Relaxed structures: VCoAs

In VCoAs, one V atom in 8 was replaced by Ti, Zr or Hf. All runs used one cell of 24 atoms, in which the atoms and the lattice relaxed.

VCoAs (Pnma), spin-polarized, relaxed in r2SCAN (doubtful):
{"group": "Pnma", "cell": {"a": 5.986, "b": 3.726, "c": 6.876}, "sites": [["As", "4c", 0.2415, 0.25, 0.376], ["Co", "4c", 0.1413, 0.75, 0.5578], ["V", "4c", 0.0267, 0.75, 0.1781]]}

Ti substituting for V in VCoAs (Pnma), 1 in 8, spin-polarized, relaxed in PBEsol:
24
Lattice="-5.9447 3.6604 -0.0075 5.9447 3.6604 0.0075 -0.0087 3.6604 -6.8563" pbc="T T T"
Co -2.149 8.236 -6.465
Co 3.812 8.236 -6.434
As 1.531 4.575 -5.997
As 1.531 8.236 -6.031
V -0.173 6.396 -5.627
V -0.173 10.076 -5.627
V -3.153 6.408 -4.661
V 2.791 6.403 -4.654
As -1.451 4.575 -4.262
As -1.423 8.236 -4.317
Co 0.84 8.236 -3.85
Co 0.819 4.575 -3.826
Co -0.847 2.733 -3.022
Co -0.847 6.418 -3.022
As 1.413 2.729 -2.587
As 1.413 6.422 -2.587
V -2.806 4.575 -2.205
Ti 3.14 4.575 -2.181
V 0.186 0.915 -1.204
V 0.157 4.575 -1.233
As -1.521 2.751 -0.828
As -1.521 6.4 -0.828
Co 2.135 2.738 -0.408
Co -3.81 2.753 -0.416

Ti substituting for V in VCoAs (Pnma), 1 in 8, spin-polarized, relaxed in r2SCAN (doubtful):
24
Lattice="-6.02 3.7218 -0.0067 6.02 3.7218 0.0067 -0.0079 3.7218 -6.8932" pbc="T T T"
Co -2.172 8.374 -6.5
Co 3.866 8.374 -6.483
As 1.556 8.374 -6.055
As 1.557 4.652 -6.025
V -0.16 6.5 -5.66
V -0.16 10.248 -5.66
V -3.184 6.507 -4.681
V 2.836 6.519 -4.674
As -1.463 4.652 -4.294
As -1.435 8.374 -4.332
Co 0.853 8.374 -3.864
Co 0.831 4.652 -3.838
Co -0.856 2.78 -3.051
Co -0.856 6.525 -3.051
As 1.423 2.777 -2.595
As 1.423 6.528 -2.595
V -2.846 4.652 -2.228
Ti 3.159 4.652 -2.179
V 0.16 0.93 -1.21
V 0.153 4.652 -1.237
As -1.543 2.798 -0.842
As -1.543 6.506 -0.842
Co -3.855 2.793 -0.414
Co 2.165 2.79 -0.408

Zr substituting for V in VCoAs (Pnma), 1 in 8, spin-polarized, relaxed in PBEsol:
24
Lattice="-5.9902 3.6808 -0.0174 5.9902 3.6808 0.0174 -0.0201 3.6808 -6.8886" pbc="T T T"
Co -2.193 8.282 -6.508
Co 3.849 8.282 -6.437
As 1.544 8.282 -6.086
As 1.536 4.601 -5.997
V -0.167 6.421 -5.648
V -0.167 10.142 -5.648
V -3.19 6.431 -4.698
V 2.8 6.451 -4.681
As -1.41 8.282 -4.399
As -1.471 4.601 -4.274
Co 0.837 8.282 -3.901
Co 0.807 4.601 -3.829
Co -0.863 2.749 -3.043
Co -0.863 6.453 -3.043
As 1.379 2.702 -2.605
As 1.379 6.5 -2.605
V -2.839 4.601 -2.218
Zr 3.154 4.601 -2.183
V 0.191 0.92 -1.179
V 0.152 4.601 -1.248
As -1.509 2.789 -0.806
As -1.509 6.413 -0.806
Co 2.15 2.728 -0.401
Co -3.84 2.793 -0.419

Zr substituting for V in VCoAs (Pnma), 1 in 8, spin-polarized, relaxed in r2SCAN (doubtful):
24
Lattice="-6.0801 3.7493 -0.0159 6.0801 3.7493 0.0159 -0.0186 3.7493 -6.9311" pbc="T T T"
Co -2.217 8.436 -6.549
Co 3.918 8.436 -6.495
As 1.578 8.436 -6.108
As 1.57 4.687 -6.03
V -0.151 6.539 -5.689
V -0.151 10.332 -5.689
V -3.227 6.539 -4.716
V 2.854 6.583 -4.7
As -1.422 8.436 -4.42
As -1.481 4.687 -4.313
Co 0.853 8.436 -3.913
Co 0.825 4.687 -3.846
Co -0.876 2.8 -3.076
Co -0.876 6.573 -3.076
As 1.392 2.757 -2.611
As 1.392 6.616 -2.611
V -2.89 4.687 -2.251
Zr 3.184 4.687 -2.189
V 0.155 0.937 -1.185
V 0.149 4.687 -1.248
As -1.54 2.843 -0.824
As -1.54 6.53 -0.824
Co -3.902 2.838 -0.413
Co 2.178 2.786 -0.397

Hf substituting for V in VCoAs (Pnma), 1 in 8, spin-polarized, relaxed in PBEsol:
24
Lattice="-5.9801 3.678 -0.0152 5.9801 3.678 0.0152 -0.0176 3.678 -6.8847" pbc="T T T"
Co -2.186 8.276 -6.504
Co 3.841 8.276 -6.441
As 1.541 8.276 -6.076
As 1.536 4.598 -5.999
V -0.167 6.416 -5.645
V -0.167 10.135 -5.645
V -3.182 6.428 -4.692
V 2.798 6.445 -4.677
As -1.41 8.276 -4.392
As -1.465 4.598 -4.273
Co 0.836 8.276 -3.894
Co 0.814 4.598 -3.825
Co -0.864 2.743 -3.038
Co -0.864 6.452 -3.038
As 1.382 2.704 -2.603
As 1.382 6.491 -2.603
V -2.832 4.598 -2.219
Hf 3.151 4.598 -2.182
V 0.191 0.92 -1.182
V 0.153 4.598 -1.245
As -1.508 2.784 -0.808
As -1.508 6.411 -0.808
Co 2.147 2.734 -0.407
Co -3.833 2.783 -0.422

Hf substituting for V in VCoAs (Pnma), 1 in 8, spin-polarized, relaxed in r2SCAN (doubtful):
24
Lattice="-6.0661 3.7429 -0.0127 6.0661 3.7429 0.0127 -0.0149 3.7429 -6.9251" pbc="T T T"
Co -2.209 8.422 -6.543
Co 3.907 8.422 -6.497
As 1.574 8.422 -6.096
As 1.568 4.679 -6.03
V -0.151 6.528 -5.684
V -0.151 10.315 -5.684
V -3.216 6.53 -4.708
V 2.85 6.57 -4.695
As -1.423 8.422 -4.41
As -1.474 4.679 -4.311
Co 0.851 8.422 -3.904
Co 0.833 4.679 -3.841
Co -0.875 2.793 -3.07
Co -0.875 6.564 -3.07
As 1.396 2.757 -2.609
As 1.396 6.6 -2.609
V -2.879 4.679 -2.249
Hf 3.181 4.679 -2.19
V 0.156 0.936 -1.187
V 0.151 4.679 -1.245
As -1.538 2.835 -0.825
As -1.538 6.523 -0.825
Co -3.89 2.825 -0.416
Co 2.176 2.79 -0.403
